Computed properties of HfZr2SnO8 (Amm2)

HfZr2SnO8 was built from HfZr2TiO8 (Amm2; itself made from HfO2 by substitution) by replacing Ti by Sn.

We optimised the atoms and lattice with plane-wave PBE in VASP, keeping the symmetry. We then ran mBJ (VASP) on the result. For comparison we relaxed it with the machine-learned potential MACE-MPA-0.

Computing times, on virtual CPUs of a shared server
Method | k-points | One run
PBE (VASP) | 7×5×5 | 3.3 min on 1 CPU
mBJ (VASP) | 7×5×5 | 3.4 min on 2 CPUs
MACE-MPA-0 | n/a | under 1 s on 1 CPU
One run is the wall time to compute the 12-atom cell from scratch, at fixed geometry with those k-points, plus any analysis of its bands, orbitals and charges, which differs between methods.

A machine-learned potential finds that this structure, once disturbed, distorts and gains at least 11 meV per atom.

The crystal is orthorhombic (Amm2). Its primitive cell in POSCAR format:
HfZr2SnO8
1.0
3.5886 0 0
0 3.6365 5.3414
0 -3.6365 5.3414
O Sn Zr Hf
8 1 2 1
Direct
0.5 0.8422 0.3437
0 0.6556 0.6556
0 0.4072 0.4072
0.5 0.5866 0.1002
0.5 0.3437 0.8422
0 0.1572 0.1572
0 0.9055 0.9055
0.5 0.1002 0.5866
0.5 0.0052 0.0052
0 0.4996 0.9996
0 0.9996 0.4996
0.5 0.4976 0.4976

Hf has 8 O at 2.04 to 2.46 Å; Zr has 8 O at 2.06 to 2.48 Å; Sn has 8 O at 2.05 to 2.54 Å.

At 0 K, MACE-MPA-0 finds it unstable, with imaginary vibration at the zone centre (down to 56i cm⁻¹).

Property | Method and value
Band gap (eV) | PBE gives 2.76, mBJ gives 4.10
Formation energy (eV/atom) | PBE gives −2.957, MACE-MPA-0 gives −3.073
Volume per atom (Å³) | PBE gives 11.62, MACE-MPA-0 gives 11.67
Harmonic-mean electron mass (m_e) | PBE gives 0.539, mBJ gives 0.699

In PBE the gap is indirect; the valence edge is mainly O p; the conduction edge is mainly Sn s and O p.